Relaxed structures: SnSe2

The crystal structure of SnSe2 was changed from P21/c to pyrite, trigonal prismatic (2H) or octahedral (1T). The composition was held, and the atoms and the lattice relaxed within each structure's symmetry.

SnSe2 (P21/c), relaxed in r2SCAN+D3(BJ) (VASP):
{"group": "P2_1/c", "cell": {"a": 6.343, "b": 18.57, "c": 6.585, "beta": 99.15}, "sites": [["Se", "4e", 0.0076, 0.1831, 0.2798], ["Se", "4e", 0.0192, 0.0533, 0.7524], ["Se", "4e", 0.4665, 0.5787, 0.2163], ["Se", "4e", 0.4686, 0.6832, 0.6903], ["Sn", "4e", 0.1366, 0.0652, 0.1408], ["Sn", "4e", 0.4044, 0.1961, 0.4264]]}

SnSe2 (P21/c), relaxed in rev-vdW-DF2 (Quantum ESPRESSO):
{"group": "P2_1/c", "cell": {"a": 6.313, "b": 18.162, "c": 6.673, "beta": 101.13}, "sites": [["Se", "4e", 0.0128, 0.1854, 0.2929], ["Se", "4e", 0.0276, 0.0559, 0.7572], ["Se", "4e", 0.4481, 0.5796, 0.1968], ["Se", "4e", 0.4579, 0.677, 0.6565], ["Sn", "4e", 0.1454, 0.0653, 0.1495], ["Sn", "4e", 0.4173, 0.1975, 0.4583]]}

SnSe2 (Pa-3), unstable to distortion according to a learned potential, relaxed in r2SCAN+D3(BJ) (VASP):
{"group": "Pa-3", "cell": {"a": 6.665}, "sites": [["Se", "8c", 0.1496, 0.6496, 0.8504], ["Sn", "4a", 0, 0, 0]]}

SnSe2 (Pa-3), unstable to distortion according to a learned potential, relaxed in rev-vdW-DF2 (Quantum ESPRESSO):
{"group": "Pa-3", "cell": {"a": 6.739}, "sites": [["Se", "8c", 0.1446, 0.6446, 0.8554], ["Sn", "4a", 0, 0, 0]]}

SnSe2 (P63/mmc), relaxed in r2SCAN+D3(BJ) (VASP):
{"group": "P6_3/mmc", "cell": {"a": 3.796, "c": 11.971}, "sites": [["Se", "4f", "1/3", "2/3", 0.6073], ["Sn", "2c", "1/3", "2/3", 0.25]]}

SnSe2 (P63/mmc), relaxed in rev-vdW-DF2 (Quantum ESPRESSO):
{"group": "P6_3/mmc", "cell": {"a": 3.871, "c": 11.569}, "sites": [["Se", "4f", "1/3", "2/3", 0.5995], ["Sn", "2c", "1/3", "2/3", 0.25]]}

SnSe2 (P-3m1), relaxed in r2SCAN+D3(BJ) (VASP):
{"group": "P-3m1", "cell": {"a": 3.826, "c": 6.222}, "sites": [["Se", "2d", "1/3", "2/3", 0.253], ["Sn", "1a", 0, 0, 0]]}
